Relaxed structures: TiSn3S8

In TiSn3S8, one Sn atom in 6 (site 1 of 2) was replaced by Cr, In or Bi. All runs used one cell of 24 atoms, in which the atoms and the lattice relaxed.

TiSn3S8 (C2/m), relaxed in r2SCAN+rVV10:
{"group": "C2/m", "cell": {"a": 24.368, "b": 3.599, "c": 6.296, "beta": 104.41}, "sites": [["S", "4i", 0.0585, 0.5, 0.9062], ["S", "4i", 0.0601, 0, 0.3833], ["S", "4i", 0.1872, 0, 0.8565], ["S", "4i", 0.1874, 0.5, 0.3565], ["Sn", "2d", 0, 0.5, 0.5], ["Sn", "4i", 0.2499, 0.5, 0.7502], ["Ti", "2a", 0, 0, 0]]}

TiSn3S8 (started in C2/m), relaxed in rVV10 (doubtful: it relaxed to a cell whose proportions differ from the given one's by over 8%):
{"group": "P-1", "cell": {"a": 3.668, "b": 6.433, "c": 12.08, "alpha": 75.26, "beta": 81.28, "gamma": 90.0}, "sites": [["S", "2i", 0.062, 0.3799, 0.8758], ["S", "2i", 0.1847, 0.8544, 0.6308], ["S", "2i", 0.315, 0.6456, 0.3697], ["S", "2i", 0.4399, 0.0901, 0.1204], ["Sn", "1e", 0.5, 0.5, 0], ["Sn", "2i", 0.2502, 0.2497, 0.4997], ["Ti", "1a", 0, 0, 0]]}

Cr substituting for Sn (site 1 of 2) in TiSn3S8 (C2/m), 1 in 6, spin-polarized, relaxed in r2SCAN+rVV10:
24
Lattice="0.0007 -7.1819 0.0001 1.5676 3.5909 -6.0415 10.3211 -1.795 5.8166" pbc="T T T"
S 2.679 1.796 -4.808
S 2.571 -1.795 -4.694
S 5.158 -3.589 -3.006
Cr 0.784 -1.795 -3.021
S 5.155 -0.002 -3.005
Sn 0.784 1.795 -3.021
S 1.815 -3.518 -1.658
S 1.814 -0.072 -1.658
Sn 6.34 -1.795 -1.624
Sn 6.331 1.795 -1.624
S 7.51 -3.593 -0.24
S 7.518 0.003 -0.245
S 4.371 -5.389 0.02
Ti 0 -3.591 0
S 4.38 -1.793 0.016
Ti 0 0 0
S 10.076 -5.314 1.433
Sn 5.55 -3.591 1.399
S 10.075 -1.867 1.433
Sn 5.557 0.001 1.399
S 6.734 -5.384 2.78
S 6.731 -1.797 2.781
S 9.319 -3.591 4.47
S 9.211 -7.182 4.583

Cr substituting for Sn (site 1 of 2) in TiSn3S8 (C2/m), 1 in 6, spin-polarized, relaxed in rVV10 (doubtful: it relaxed to a cell whose proportions differ from the given one's by over 8%):
24
Lattice="0.0016 -7.306 0.0004 1.5915 3.6531 -6.1436 10.1611 -1.8277 5.8316" pbc="T T T"
S 2.707 1.827 -4.918
S 2.597 -1.826 -4.764
S 5.072 -3.651 -3.099
Cr 0.797 -1.826 -3.072
S 5.068 -0.004 -3.097
Sn 0.796 1.827 -3.072
S 1.828 -3.547 -1.689
Sn 6.279 -1.826 -1.693
S 1.826 -0.105 -1.689
Sn 6.268 1.825 -1.694
S 7.47 -3.656 -0.285
S 7.483 0.003 -0.289
S 4.272 -5.483 -0.022
Ti 0.001 -3.653 0
S 4.284 -1.825 -0.027
Ti 0 0 0
Sn 5.486 -7.306 1.382
S 9.928 -5.376 1.377
Sn 5.475 -3.655 1.381
S 9.926 -1.933 1.377
S 6.687 -5.477 2.785
S 6.682 -1.83 2.787
S 9.158 -3.654 4.453
S 9.047 -7.307 4.606

In substituting for Sn (site 1 of 2) in TiSn3S8 (C2/m), 1 in 6, relaxed in r2SCAN+rVV10:
24
Lattice="-0.0016 -7.2251 -0.0003 1.5965 3.6126 -6.1375 10.3465 -1.8023 5.8657" pbc="T T T"
S 2.7 -1.806 -4.93
S 2.701 1.806 -4.882
S 5.208 -3.609 -3.07
In 0.797 -1.806 -3.069
S 5.207 0.002 -3.071
Sn 0.798 1.806 -3.069
Sn 6.367 -1.804 -1.674
Sn 6.366 1.808 -1.674
S 1.865 -3.642 -1.619
S 1.866 0.029 -1.619
S 7.526 -3.611 -0.276
S 7.526 0.002 -0.281
S 4.415 -5.417 0.009
Ti -0.001 -3.613 0
S 4.415 -1.804 0.004
Ti 0 0 0
S 10.076 -5.444 1.347
S 10.076 -1.772 1.347
Sn 5.575 -7.223 1.402
Sn 5.574 -3.611 1.402
S 6.734 -5.416 2.799
S 6.733 -1.805 2.798
S 9.241 -7.221 4.61
S 9.241 -3.609 4.658

In substituting for Sn (site 1 of 2) in TiSn3S8 (C2/m), 1 in 6, relaxed in rVV10 (doubtful: it relaxed to a cell whose proportions differ from the given one's by over 8%):
24
Lattice="0.0032 -7.3732 0.0006 1.6415 3.6864 -6.2718 10.0968 -1.8468 5.8487" pbc="T T T"
S 2.749 -1.843 -5.062
S 2.75 1.843 -5.019
S 5.103 -3.688 -3.209
S 5.098 -0.003 -3.211
In 0.822 -1.843 -3.136
Sn 0.821 1.843 -3.136
Sn 6.28 -1.845 -1.784
Sn 6.275 1.841 -1.785
S 1.882 -3.709 -1.646
S 1.88 0.024 -1.646
S 7.454 -3.688 -0.352
S 7.452 0 -0.36
S 4.289 -5.533 -0.062
S 4.288 -1.845 -0.071
Ti 0.002 -3.687 0
Ti 0 0 0
S 9.861 -5.557 1.224
S 9.859 -1.824 1.223
Sn 5.467 -7.375 1.362
Sn 5.461 -3.689 1.362
S 6.643 -5.53 2.789
S 6.639 -1.846 2.786
S 8.991 -7.377 4.597
S 8.992 -3.691 4.64

Bi substituting for Sn (site 1 of 2) in TiSn3S8 (C2/m), 1 in 6, relaxed in r2SCAN+rVV10:
24
Lattice="0.002 -7.2493 0.0002 1.5738 3.6251 -6.1414 10.6435 -1.8092 5.9861" pbc="T T T"
S 2.708 -1.811 -4.914
S 2.676 1.813 -4.862
Bi 0.788 -1.812 -3.071
Sn 0.787 1.813 -3.071
S 5.338 -3.623 -3.005
S 5.338 0.002 -3.006
Sn 6.5 -1.811 -1.616
Sn 6.5 1.815 -1.616
S 1.901 -3.705 -1.549
S 1.9 0.081 -1.549
S 7.665 -3.623 -0.223
S 7.661 0.002 -0.227
Ti 0.001 -3.625 0
Ti 0 0 0
S 4.558 -5.436 0.072
S 4.554 -1.811 0.068
S 10.319 -5.515 1.394
S 10.318 -1.729 1.394
Sn 5.719 -3.622 1.461
Sn 5.718 0.001 1.461
S 6.881 -1.81 2.85
S 6.882 -5.435 2.851
S 9.543 -7.246 4.707
S 9.511 -3.622 4.759

Bi substituting for Sn (site 1 of 2) in TiSn3S8 (C2/m), 1 in 6, relaxed in rVV10 (doubtful: it relaxed to a cell whose proportions differ from the given one's by over 8%):
24
Lattice="-0.0033 -7.4028 -0.001 1.6206 3.702 -6.2944 10.2521 -1.8389 5.9591" pbc="T T T"
S 2.747 -1.85 -5.071
S 2.727 1.851 -5.017
S 5.156 -3.695 -3.169
S 5.158 0.008 -3.171
Bi 0.809 -1.85 -3.148
Sn 0.81 1.851 -3.147
Sn 6.333 -1.845 -1.748
Sn 6.335 1.858 -1.747
S 1.912 -3.792 -1.565
S 1.913 0.09 -1.565
S 7.514 -3.696 -0.321
S 7.51 0.006 -0.33
S 4.36 -5.545 -0.006
Ti -0.002 -3.701 -0.001
S 4.355 -1.844 -0.015
Ti 0 0 0
S 9.956 -5.629 1.229
S 9.958 -1.748 1.229
Sn 5.534 -7.398 1.411
Sn 5.536 -3.695 1.411
S 6.712 -5.547 2.835
S 6.713 -1.845 2.832
S 9.143 -7.39 4.681
S 9.122 -3.689 4.735
